Relaxed structures: Ga4AsSb3

One point defect at a time was put into Ga4AsSb3: As vacancy; As-on-Sb antisite (site 1 of 2); As-on-Sb antisite (site 2 of 2). The perfect cell has 32 atoms. Its lattice was held, and the atoms relaxed.

Ga4AsSb3 (Amm2), relaxed in PBE (GPAW):
{"group": "Amm2", "cell": {"a": 4.319, "b": 8.636, "c": 12.196}, "sites": [["As", "2a", 0, 0, 0.3751], ["Ga", "2b", 0.5, 0, 0.0002], ["Ga", "2b", 0.5, 0, 0.4918], ["Ga", "4d", 0, 0.2402, 0.2542], ["Sb", "2a", 0, 0, 0.8743], ["Sb", "4e", 0.5, 0.2498, 0.1251]]}

A neutral As vacancy in Ga4AsSb3 (Amm2), 32-atom cell, relaxed in PBE (GPAW):
31
Lattice="0 8.6382 0 8.6361 -4.3191 0 0 0 -12.196" pbc="T T T"
Ga 0.067 0.064 -12.154
Ga 0.031 4.248 -12.182
Ga 4.23 4.363 -12.161
Ga 4.184 -0.031 -12.131
Sb 6.438 0.013 -10.677
As 2.145 4.318 -10.708
Sb 6.465 4.333 -10.679
As 2.133 0.028 -10.64
Ga 2.179 6.473 -9.276
Ga 2.239 2.223 -9.221
Ga 6.396 -2.144 -9.144
Ga 6.39 2.181 -9.134
Sb 8.623 -2.058 -7.678
Sb 8.613 2.116 -7.675
Sb 4.29 6.482 -7.555
Sb 4.347 2.411 -7.472
Ga 0.321 0.032 -6.335
Ga 4.417 0.109 -6.146
Ga 8.599 0.033 -5.993
Ga 4.847 4.551 -5.661
As 6.457 -0.093 -4.618
Sb 2.271 4.322 -4.64
Sb 2.227 -0.005 -4.526
Ga 6.291 -2.463 -3.495
Ga 2.047 2.208 -3.066
Ga 2.115 6.411 -3.042
Ga 6.407 1.695 -2.895
Sb 8.45 -2.196 -1.652
Sb 4.317 -2.152 -1.571
Sb 4.194 2.151 -1.493
Sb 8.619 2.158 -1.486

A neutral As-on-Sb antisite (site 1 of 2) in Ga4AsSb3 (Amm2), 32-atom cell, relaxed in PBE (GPAW):
{"group": "Cmm2", "cell": {"a": 8.638, "b": 17.272, "c": 12.196}, "sites": [["As", "2a", 0, 0, 0.8755], ["As", "2b", 0, 0.5, 0.3754], ["As", "2b", 0, 0.5, 0.8747], ["As", "4e", 0, 0.2519, 0.3747], ["Ga", "4c", 0.25, 0.25, 0.258], ["Ga", "4c", 0.25, 0.25, 0.7478], ["Ga", "4d", 0.2389, 0.5, 0.256], ["Ga", "4d", 0.2496, 0, 0.7581], ["Ga", "4e", 0, 0.1186, 0.9989], ["Ga", "4e", 0, 0.1307, 0.4959], ["Ga", "4e", 0, 0.3764, 0.4899], ["Ga", "4e", 0, 0.3792, 0.9949], ["Sb", "2a", 0, 0, 0.3754], ["Sb", "4e", 0, 0.2482, 0.8755], ["Sb", "8f", 0.2476, 0.3761, 0.127], ["Sb", "8f", 0.248, 0.3758, 0.623]]}

A neutral As-on-Sb antisite (site 2 of 2) in Ga4AsSb3 (Amm2), 32-atom cell, relaxed in PBE (GPAW):
32
Lattice="0 8.6382 0 8.6361 -4.3191 0 0 0 -12.196" pbc="T T T"
Ga 0.08 0.001 -12.141
Ga 4.23 0.005 -12.123
Ga 0.08 4.318 -12.141
Ga 4.23 4.315 -12.123
Sb 6.488 0.025 -10.653
Sb 6.488 4.294 -10.653
As 2.139 -0.015 -10.645
As 2.139 4.334 -10.645
Ga 2.161 2.16 -9.25
Ga 6.461 -2.16 -9.155
Ga 2.065 6.479 -9.165
Ga 6.584 2.16 -9.058
Sb 8.628 -2.16 -7.627
Sb 4.346 2.16 -7.624
As 8.635 2.16 -7.618
Sb 4.296 6.479 -7.616
Ga 8.56 0.089 -6.126
Ga 8.56 4.23 -6.126
Ga 4.405 0.003 -6.046
Ga 4.405 4.316 -6.046
Sb 2.147 -0.023 -4.604
As 6.497 0.02 -4.602
Sb 2.147 4.342 -4.604
As 6.497 4.299 -4.602
Ga 6.501 -2.16 -3.182
Ga 2.132 2.16 -3.084
Ga 6.47 2.16 -3.147
Ga 2.172 6.479 -3.03
Sb 4.345 -2.16 -1.516
Sb 0 2.16 -1.526
Sb 4.287 2.16 -1.531
Sb 0 6.479 -1.521
